Trigonal HfTa2VC3 from first principles

This crystal was built from TiTa2VC3 (R3m; itself made from Ta4C3 by substitution) by replacing Ti by Hf.

We optimised the atoms and lattice with plane-wave r2SCAN in VASP, keeping the symmetry. We then ran RPA@r2SCAN (VASP) on the result. For comparison we relaxed it with the machine-learned potential PET-OMat-S.

Computing times, on virtual CPUs of a shared Intel Xeon server
Method | k-points | One run
r2SCAN (VASP) | 13×13×13 | 3.3 min on 6 CPUs
OFR2 (VASP) | 13×13×13 | 2.4 min on 4 CPUs
RPA@r2SCAN (VASP) | n/a | 91 min on 16 CPUs
PET-OMat-S | n/a | under 1 s on 1 CPU
One run is the wall time to compute the 7-atom cell from scratch, at fixed geometry with those k-points, plus any analysis of its bands, orbitals and charges, which differs between methods. The RPA's time for a cell covers about twenty starts of its program, on the primitive cell and several k-meshes, which count as one run.

The formation energy's elemental references include diamond-cubic C. The RPA's numerical error is about 5 meV per atom in a crystal with a clear gap and 15 in one without, or at times three times that, so it doesn't resolve smaller differences. The density of states is a broadened average over interpolated bands, and can be 20% or more from the value at the Fermi level itself.

Method | Formation energy (eV/atom) | Volume per atom (Å³) | Bulk modulus (GPa) | Density of states at E_F (states/eV per atom)
r2SCAN | −0.698 | 12.13 | n/a | 0.63
RPA@r2SCAN | −0.666 | n/a | n/a | n/a
PET-OMat-S | −0.636 | 12.24 | 231 | n/a

It has no band gap in r2SCAN, and the states at the Fermi level are mainly V d and Ta d.

At 0 K, PET-OMat-S finds no imaginary vibration in a supercell of 28 atoms.

The crystal is trigonal (R3m). Its primitive cell in fractional coordinates:
a, b, c = 3.131, 3.131, 10.166 Å; α, β, γ = 98.86°, 98.86°, 60°
C 0.4932 0.4932 0.4797
C 0.0039 0.0039 0.0116
C 0.9142 0.9142 0.7426
Hf 0.3791 0.3791 0.1374
V 0.7945 0.7945 0.3836
Ta 0.6256 0.6256 0.8768
Ta 0.2044 0.2044 0.6133